Relaxed structures: SnGe

In SnGe, every Sn atom was replaced by Ti, Ta or Pt. Each began in the structure of SnGe, and the atoms and the lattice relaxed within its symmetry.

SnGe (P63mc), relaxed in optB88-vdW (VASP):
{"group": "P6_3mc", "cell": {"a": 4.369, "c": 7.193}, "sites": [["Ge", "2b", "1/3", "2/3", 0.9372], ["Sn", "2b", "1/3", "2/3", 0.5628]]}

TiGe (P63/mmc), relaxed in optB88-vdW (VASP):
{"group": "P6_3/mmc", "cell": {"a": 4.426, "c": 5.068}, "sites": [["Ge", "2d", "1/3", "2/3", 0.75], ["Ti", "2c", "1/3", "2/3", 0.25]]}

TaGe (P63/mmc), unstable to distortion according to a learned potential, relaxed in optB88-vdW (VASP):
{"group": "P6_3/mmc", "cell": {"a": 4.465, "c": 5.12}, "sites": [["Ge", "2d", "1/3", "2/3", 0.75], ["Ta", "2c", "1/3", "2/3", 0.25]]}

PtGe (P63mc), relaxed in r2SCAN (our DFT code):
{"group": "P6_3mc", "cell": {"a": 3.175, "c": 8.282}, "sites": [["Ge", "2b", "1/3", "2/3", 0.9008], ["Pt", "2b", "1/3", "2/3", 0.5992]]}

PtGe (P63mc), relaxed in optB88-vdW (VASP):
{"group": "P6_3mc", "cell": {"a": 3.192, "c": 8.394}, "sites": [["Ge", "2b", "1/3", "2/3", 0.8998], ["Pt", "2b", "1/3", "2/3", 0.6002]]}

TiGe (P63mc), held on the lattice of SnGe, relaxed in r2SCAN (our DFT code):
{"group": "P6_3mc", "cell": {"a": 4.318, "c": 7.121}, "sites": [["Ge", "2b", "1/3", "2/3", 0.9394], ["Ti", "2b", "1/3", "2/3", 0.5606]]}

TiGe (P63mc), held on the lattice of SnGe, relaxed in PBEsol (our DFT code):
{"group": "P6_3mc", "cell": {"a": 4.312, "c": 7.089}, "sites": [["Ge", "2b", "1/3", "2/3", 0.9402], ["Ti", "2b", "1/3", "2/3", 0.5598]]}

TiGe (P63mc), held on the lattice of SnGe, relaxed in optB88-vdW (VASP):
{"group": "P6_3mc", "cell": {"a": 4.369, "c": 7.193}, "sites": [["Ge", "2b", "1/3", "2/3", 0.9398], ["Ti", "2b", "1/3", "2/3", 0.5602]]}
